Relaxed structures: Rh3In3Ga

The amount of Ag in Rh3In3Ga was varied, by putting it in place of one In atom in cells of 28 and 14 atoms. In each cell the atoms and the lattice relaxed.

Rh3In3Ga (R-3m), relaxed in PBEsol:
{"group": "R-3m", "cell": {"a": 8.747, "c": 5.509}, "sites": [["Ga", "3a", 0, 0, 0], ["In", "9e", 0, 0.5, 0], ["Rh", "9d", 0, 0.5, 0.5]]}

Rh3In3Ga (R-3m), relaxed in HSE06:
{"group": "R-3m", "cell": {"a": 8.772, "c": 5.53}, "sites": [["Ga", "3a", 0, 0, 0], ["In", "9e", 0, 0.5, 0], ["Rh", "9d", 0, 0.5, 0.5]]}

Rh3In3Ga (R-3m), relaxed in HSEsol:
{"group": "R-3m", "cell": {"a": 8.693, "c": 5.476}, "sites": [["Ga", "3a", 0, 0, 0], ["In", "9e", 0, 0.5, 0], ["Rh", "9d", 0, 0.5, 0.5]]}

Ag substituting for In in Rh3In3Ga (R-3m), 8.33% Ag, relaxed in r2SCAN:
{"group": "C2/m", "cell": {"a": 15.392, "b": 8.648, "c": 8.8, "beta": 122.96}, "sites": [["Ag", "2d", 0, 0.5, 0.5], ["Ga", "2b", 0, 0.5, 0], ["Ga", "2c", 0, 0, 0.5], ["Ga", "4i", 0.2449, 0.5, 0.7418], ["In", "2a", 0, 0, 0], ["In", "4e", 0.25, 0.25, 0], ["In", "4f", 0.25, 0.25, 0.5], ["In", "4i", 0.2486, 0.5, 0.2498], ["In", "8j", 0.0023, 0.2585, 0.2606], ["Rh", "4i", 0.1235, 0, 0.373], ["Rh", "4i", 0.1275, 0.5, 0.8807], ["Rh", "8j", 0.1211, 0.2519, 0.1223], ["Rh", "8j", 0.1311, 0.2486, 0.6327]]}

Ag substituting for In in Rh3In3Ga (R-3m), 8.33% Ag, relaxed in PBEsol:
{"group": "C2/m", "cell": {"a": 15.319, "b": 8.614, "c": 8.764, "beta": 123.08}, "sites": [["Ag", "2d", 0, 0.5, 0.5], ["Ga", "2b", 0, 0.5, 0], ["Ga", "2c", 0, 0, 0.5], ["Ga", "4i", 0.2448, 0.5, 0.7413], ["In", "2a", 0, 0, 0], ["In", "4e", 0.25, 0.25, 0], ["In", "4f", 0.25, 0.25, 0.5], ["In", "4i", 0.2486, 0.5, 0.2499], ["In", "8j", 0.0026, 0.2592, 0.2607], ["Rh", "4i", 0.1233, 0, 0.373], ["Rh", "4i", 0.1275, 0.5, 0.8803], ["Rh", "8j", 0.1214, 0.2517, 0.1221], ["Rh", "8j", 0.1307, 0.2489, 0.6322]]}

Ag substituting for In in Rh3In3Ga (R-3m), 8.33% Ag, relaxed in HSE06:
{"group": "C2/m", "cell": {"a": 15.472, "b": 8.58, "c": 8.729, "beta": 122.29}, "sites": [["Ag", "2d", 0, 0.5, 0.5], ["Ga", "2b", 0, 0.5, 0], ["Ga", "2c", 0, 0, 0.5], ["Ga", "4i", 0.2441, 0.5, 0.7398], ["In", "2a", 0, 0, 0], ["In", "4e", 0.25, 0.25, 0], ["In", "4f", 0.25, 0.25, 0.5], ["In", "4i", 0.2476, 0.5, 0.2499], ["In", "8j", 0.0024, 0.259, 0.2628], ["Rh", "4i", 0.1237, 0, 0.3728], ["Rh", "4i", 0.1277, 0.5, 0.8818], ["Rh", "8j", 0.1199, 0.2525, 0.1212], ["Rh", "8j", 0.1327, 0.2481, 0.6348]]}

Ag substituting for In in Rh3In3Ga (R-3m), 8.33% Ag, relaxed in HSEsol:
{"group": "C2/m", "cell": {"a": 15.338, "b": 8.497, "c": 8.642, "beta": 122.33}, "sites": [["Ag", "2d", 0, 0.5, 0.5], ["Ga", "2b", 0, 0.5, 0], ["Ga", "2c", 0, 0, 0.5], ["Ga", "4i", 0.2447, 0.5, 0.7408], ["In", "2a", 0, 0, 0], ["In", "4e", 0.25, 0.25, 0], ["In", "4f", 0.25, 0.25, 0.5], ["In", "4i", 0.2478, 0.5, 0.2499], ["In", "8j", 0.0025, 0.2591, 0.2623], ["Rh", "4i", 0.1236, 0, 0.373], ["Rh", "4i", 0.1278, 0.5, 0.8811], ["Rh", "8j", 0.1203, 0.2521, 0.1214], ["Rh", "8j", 0.132, 0.2482, 0.634]]}

Ag substituting for In in Rh3In3Ga (R-3m), 16.7% Ag, relaxed in r2SCAN:
14
Lattice="0 5.186 3.7994 4.3255 2.4713 -3.6325 -4.3255 2.4713 -3.6325" pbc="T T T"
In 0 2.471 -3.632
Rh -2.141 3.758 -2.707
Rh 2.141 3.758 -2.707
Rh 0 7.595 -2.572
In -2.163 1.236 -1.816
In 2.163 1.236 -1.816
Ga 0 5.064 -1.733
Rh 0 2.533 -0.894
Rh -2.141 6.371 -0.759
Rh 2.141 6.371 -0.759
Ga 0 0 0
In -2.163 3.829 0.083
In 2.163 3.829 0.083
Ag 0 2.593 1.9

Ag substituting for In in Rh3In3Ga (R-3m), 16.7% Ag, relaxed in PBEsol:
14
Lattice="0 5.1785 3.7831 4.2962 2.4612 -3.6081 -4.2962 2.4612 -3.6081" pbc="T T T"
In 0 2.461 -3.608
Rh -2.132 3.746 -2.684
Rh 2.132 3.746 -2.684
Rh 0 7.571 -2.551
In -2.148 1.231 -1.804
In 2.148 1.231 -1.804
Ga 0 5.05 -1.717
Rh 0 2.53 -0.882
Rh -2.132 6.355 -0.749
Rh 2.132 6.355 -0.749
Ga 0 0 0
In -2.148 3.82 0.087
In 2.148 3.82 0.087
Ag 0 2.589 1.892

Ag substituting for In in Rh3In3Ga (R-3m), 16.7% Ag, relaxed in HSE06:
14
Lattice="0 5.1964 3.8125 4.3176 2.4594 -3.6221 -4.3176 2.4594 -3.6221" pbc="T T T"
In 0 2.459 -3.622
Rh -2.126 3.749 -2.696
Rh 2.126 3.749 -2.696
Rh 0 7.591 -2.54
In -2.159 1.23 -1.811
In 2.159 1.23 -1.811
Ga 0 5.058 -1.716
Rh 0 2.525 -0.891
Rh -2.126 6.366 -0.736
Rh 2.126 6.366 -0.736
Ga 0 0 0
In -2.159 3.828 0.095
In 2.159 3.828 0.095
Ag 0 2.598 1.906

Ag substituting for In in Rh3In3Ga (R-3m), 16.7% Ag, relaxed in HSEsol:
14
Lattice="0 5.1538 3.7738 4.2736 2.4386 -3.5844 -4.2736 2.4386 -3.5844" pbc="T T T"
In 0 2.439 -3.584
Rh -2.11 3.717 -2.666
Rh 2.11 3.717 -2.666
Rh 0 7.525 -2.516
In -2.137 1.219 -1.792
In 2.137 1.219 -1.792
Ga 0 5.016 -1.698
Rh 0 2.506 -0.879
Rh -2.11 6.314 -0.729
Rh 2.11 6.314 -0.729
Ga 0 0 0
In -2.137 3.796 0.095
In 2.137 3.796 0.095
Ag 0 2.577 1.887
